Relaxed structures: NbRh

Films of NbRh with (110) faces were cut to different thicknesses. Each has the bulk's composition, and bare surfaces. The in-plane lattice was held at the bulk's, and all atoms relaxed.

The (110) surface of NbRh (P4/mmm), 4.0 Å film, relaxed in r2SCAN (VASP):
4
Lattice="3.8522 0 0 0 4.0293 0 0 0 15.0005" pbc="T T F"
Rh 1.926 0 6.612
Nb 0 2.015 6.559
Nb 0 0 8.442
Rh 1.926 2.015 8.388

The (110) surface of NbRh (P4/mmm), 4.0 Å film, relaxed in PBEsol (VASP):
4
Lattice="3.8268 0 0 0 3.9998 0 0 0 15.0005" pbc="T T F"
Rh 1.913 0 6.624
Nb 0 2 6.56
Nb 0 0 8.44
Rh 1.913 2 8.377

The (110) surface of NbRh (P4/mmm), 6.0 Å film, relaxed in r2SCAN (VASP):
6
Lattice="3.8522 0 0 0 4.0293 0 0 0 17.001" pbc="T T F"
Rh 1.926 0 6.563
Nb 0 2.015 6.571
Nb 0 0 8.501
Rh 1.926 2.015 8.501
Rh 1.926 0 10.438
Nb 0 2.015 10.43

The (110) surface of NbRh (P4/mmm), 6.0 Å film, relaxed in PBEsol (VASP):
6
Lattice="3.8268 0 0 0 3.9998 0 0 0 17.001" pbc="T T F"
Rh 1.913 0 6.58
Nb 0 2 6.575
Nb 0 0 8.501
Rh 1.913 2 8.501
Rh 1.913 0 10.421
Nb 0 2 10.426

The (110) surface of NbRh (P4/mmm), 8.0 Å film, relaxed in r2SCAN (VASP):
8
Lattice="3.8522 0 0 0 4.0293 0 0 0 19.0015" pbc="T T F"
Rh 1.926 0 6.548
Nb 0 2.015 6.572
Nb 0 0 8.517
Rh 1.926 2.015 8.478
Rh 1.926 0 10.524
Nb 0 2.015 10.485
Nb 0 0 12.429
Rh 1.926 2.015 12.453

The (110) surface of NbRh (P4/mmm), 8.0 Å film, relaxed in PBEsol (VASP):
8
Lattice="3.8268 0 0 0 3.9998 0 0 0 19.0015" pbc="T T F"
Rh 1.913 0 6.575
Nb 0 2 6.587
Nb 0 0 8.528
Rh 1.913 2 8.485
Rh 1.913 0 10.516
Nb 0 2 10.474
Nb 0 0 12.414
Rh 1.913 2 12.426

The (110) surface of NbRh (P4/mmm), 10.0 Å film, relaxed in r2SCAN (VASP):
10
Lattice="3.8522 0 0 0 4.0293 0 0 0 21.002" pbc="T T F"
Rh 1.926 0 6.546
Nb 0 2.015 6.576
Nb 0 0 8.487
Rh 1.926 2.015 8.471
Rh 1.926 0 10.501
Nb 0 2.015 10.501
Nb 0 0 12.515
Rh 1.926 2.015 12.531
Nb 0 2.015 14.426
Rh 1.926 0 14.456

The (110) surface of NbRh (P4/mmm), 10.0 Å film, relaxed in PBEsol (VASP):
10
Lattice="3.8268 0 0 0 3.9998 0 0 0 21.002" pbc="T T F"
Rh 1.913 0 6.582
Nb 0 2 6.593
Nb 0 0 8.506
Rh 1.913 2 8.483
Rh 1.913 0 10.501
Nb 0 2 10.501
Nb 0 0 12.496
Rh 1.913 2 12.519
Rh 1.913 0 14.421
Nb 0 2 14.409
